Crystal record: AsSb2Se4 (R-3m)

AsSb2Se4 was built from BiSb2Te4 (R-3m) by replacing Bi by As, then replacing Te by Se.

Our DFT code relaxed the cell in r2SCAN+rVV10, with our DFT code's soft PAW datasets, plane waves to 500 eV, Gaussian smearing of 0.1 eV. That geometry also served for the hybrid HSE06 (our DFT code). A copy was also relaxed with rVV10 (our DFT code).

Computing times, on virtual CPUs of a shared AMD EPYC server
Method | k-points | One run
r2SCAN+rVV10 (our DFT code) | 10×10×10 | 2.3 min on 1 CPU
r2SCAN+rVV10 (VASP) | 10×10×10 | not given
rVV10 (our DFT code) | 10×10×10 | 95 s on 1 CPU
TM (VASP) | 10×10×10 | not given
r2SCAN+SOC (our DFT code) | 10×10×10 | 75 s on 4 CPUs
HSE06 (our DFT code) | 8×8×8 | 54 s on 12 CPUs
One run is the wall time to compute the 7-atom cell from scratch, at fixed geometry with those k-points, plus any analysis of its bands, orbitals and charges, which differs between methods.

HSE06 tends to make a metal's bands too wide and its moments too large, so a GGA is often nearer to measurement. The density of states is a broadened average over interpolated bands, and can be 20% or more from the value at the Fermi level itself.

The crystal is trigonal (R-3m). Its primitive cell in JSON:
{"lattice_angstrom": [[-2.055, 3.5594, 0.0], [2.055, 3.5594, 0.0], [-2.055, -1.1865, -12.2079]], "species": ["Sb", "Sb", "Se", "Se", "Se", "Se", "As"], "fractional": [[0.4229, 0.1541, 0.7312], [0.5771, 0.8459, 0.2688], [0.1293, 0.7414, 0.612], [0.8707, 0.2586, 0.388], [0.2941, 0.4119, 0.1178], [0.7059, 0.5881, 0.8822], [0.0, 0.0, 0.0]]}

Formation energy (eV/atom): r2SCAN+rVV10 gives −0.114, rVV10 gives −0.128
Volume per atom (Å³): r2SCAN+rVV10 gives 25.51, rVV10 gives 26.83
Density of states at E_F (states/eV per atom): r2SCAN+rVV10 gives 0.40, HSE06 gives 0.33, rVV10 gives 0.46

It has no band gap in r2SCAN+rVV10, and the states at the Fermi level are mainly As p, Sb p and Se p. It has none in HSE06 either.